Relaxed structures: ScTaO4

Biaxial strain was applied to ScTaO4 in the (100) plane. Positive strain is tensile. Indices refer to the conventional cell of the ordered crystal (P21). The atoms and the rest of the lattice relaxed, so that the only stress is the imposed one.

ScTaO4 (P21), +1.5% biaxial strain in the (100) plane, relaxed in PBEsol (VASP):
{"group": "P2_1", "cell": {"a": 4.945, "b": 5.135, "c": 5.28, "beta": 99.69}, "sites": [["O", "2a", 0.0529, 0.3202, 0.0823], ["O", "2a", 0.0893, 0.1494, 0.6057], ["O", "2a", 0.4384, 0.7675, 0.2122], ["O", "2a", 0.4522, 0.7477, 0.7473], ["Sc", "2a", 0.2767, 0.4602, 0.4609], ["Ta", "2a", 0.2809, 0.0551, 0.9558]]}

ScTaO4 (P21), +3% biaxial strain in the (100) plane, relaxed in PBEsol (VASP):
{"group": "P2_1", "cell": {"a": 4.894, "b": 5.211, "c": 5.358, "beta": 99.72}, "sites": [["O", "2a", 0.0526, 0.32, 0.0826], ["O", "2a", 0.0877, 0.1498, 0.6095], ["O", "2a", 0.4396, 0.7699, 0.2079], ["O", "2a", 0.4515, 0.747, 0.7455], ["Sc", "2a", 0.2771, 0.4562, 0.4628], ["Ta", "2a", 0.2813, 0.0571, 0.9571]]}

ScTaO4 (P21), +4.5% biaxial strain in the (100) plane, relaxed in PBEsol (VASP):
{"group": "P2_1", "cell": {"a": 4.85, "b": 5.287, "c": 5.436, "beta": 99.88}, "sites": [["O", "2a", 0.0515, 0.3199, 0.0825], ["O", "2a", 0.0854, 0.1495, 0.613], ["O", "2a", 0.4427, 0.7736, 0.202], ["O", "2a", 0.4521, 0.746, 0.7421], ["Sc", "2a", 0.2771, 0.4506, 0.4659], ["Ta", "2a", 0.2813, 0.0604, 0.9591]]}

ScTaO4 (P21), +4.5% biaxial strain in the (100) plane, other dimensions held, relaxed in PBEsol (VASP):
{"group": "P2_1", "cell": {"a": 5.005, "b": 5.287, "c": 5.436, "beta": 100.14}, "sites": [["O", "2a", 0.0461, 0.312, 0.087], ["O", "2a", 0.0833, 0.153, 0.618], ["O", "2a", 0.4504, 0.7739, 0.1963], ["O", "2a", 0.4617, 0.7482, 0.7373], ["Sc", "2a", 0.2727, 0.4497, 0.4656], ["Ta", "2a", 0.2786, 0.0632, 0.9613]]}
